Relaxed structures: KLiNb2O6

In KLiNb2O6, every O atom was replaced by S or Se. Each began in the structure of KLiNb2O6, and the atoms and the lattice relaxed within its symmetry.

KLiNb2O6 (R3), relaxed in LDA (SIESTA):
{"group": "R3", "cell": {"a": 5.263, "c": 17.594}, "sites": [["K", "3a", 0, 0, 0.1427], ["Li", "3a", 0, 0, 0.9223], ["Nb", "3a", 0, 0, 0.3395], ["Nb", "3a", 0, 0, 0.6461], ["O", "9b", 0.008, 0.3677, 0.93], ["O", "9b", 0.0585, 0.7136, 0.3865]]}

KLiNb2S6 (R3), relaxed in LDA (SIESTA):
{"group": "R3", "cell": {"a": 6.045, "c": 22.376}, "sites": [["K", "3a", 0, 0, 0.853], ["Li", "3a", 0, 0, 0.0172], ["Nb", "3a", 0, 0, 0.3633], ["Nb", "3a", 0, 0, 0.6698], ["S", "9b", 0.0107, 0.6926, 0.2866], ["S", "9b", 0.0166, 0.3458, 0.4123]]}

KLiNb2Se6 (R3), relaxed in r2SCAN (VASP):
{"group": "R3", "cell": {"a": 6.501, "c": 24.211}, "sites": [["K", "3a", 0, 0, 0.1464], ["Li", "3a", 0, 0, 0.9825], ["Nb", "3a", 0, 0, 0.331], ["Nb", "3a", 0, 0, 0.6365], ["Se", "9b", 0.0106, 0.3551, 0.922], ["Se", "9b", 0.0284, 0.6822, 0.3792]]}

KLiNb2Se6 (R3), relaxed in LDA (SIESTA):
{"group": "R3", "cell": {"a": 6.313, "c": 23.22}, "sites": [["K", "3a", 0, 0, 0.147], ["Li", "3a", 0, 0, 0.9847], ["Nb", "3a", 0, 0, 0.3295], ["Nb", "3a", 0, 0, 0.6364], ["Se", "9b", 0.0121, 0.3438, 0.9191], ["Se", "9b", 0.0259, 0.6766, 0.3817]]}
